Relaxed structures: ScN

Films of ScN with (001) faces were cut to different thicknesses. Each has the bulk's composition, and bare surfaces. The in-plane lattice was held at the bulk's, and all atoms relaxed.

The (001) surface of ScN (Fm-3m), 9.0 Å film, relaxed in PBEsol (Quantum ESPRESSO):
8
Lattice="3.1571 0 0 0 3.1571 0 0 0 19.7652" pbc="T T F"
Sc 0 0 6.594
N 1.579 1.579 6.584
N 0 0 8.754
Sc 1.579 1.579 8.766
Sc 0 0 10.999
N 1.579 1.579 11.011
N 0 0 13.181
Sc 1.579 1.579 13.171

The (001) surface of ScN (Fm-3m), 13.5 Å film, relaxed in PBEsol (Quantum ESPRESSO):
12
Lattice="3.1571 0 0 0 3.1571 0 0 0 24.2754" pbc="T T F"
Sc 0 0 6.616
N 1.579 1.579 6.606
N 0 0 8.778
Sc 1.579 1.579 8.789
Sc 0 0 11.022
N 1.579 1.579 11.023
N 0 0 13.252
Sc 1.579 1.579 13.253
Sc 0 0 15.486
N 1.579 1.579 15.498
N 0 0 17.67
Sc 1.579 1.579 17.66

The (001) surface of ScN (Fm-3m), 18.0 Å film, relaxed in PBEsol (Quantum ESPRESSO):
16
Lattice="3.1571 0 0 0 3.1571 0 0 0 28.7855" pbc="T T F"
Sc 0 0 6.638
N 1.579 1.579 6.628
N 0 0 8.799
Sc 1.579 1.579 8.811
Sc 0 0 11.046
N 1.579 1.579 11.044
N 0 0 13.275
Sc 1.579 1.579 13.277
Sc 0 0 15.508
N 1.579 1.579 15.51
N 0 0 17.741
Sc 1.579 1.579 17.74
Sc 0 0 19.974
N 1.579 1.579 19.986
Sc 1.579 1.579 22.148
N 0 0 22.158
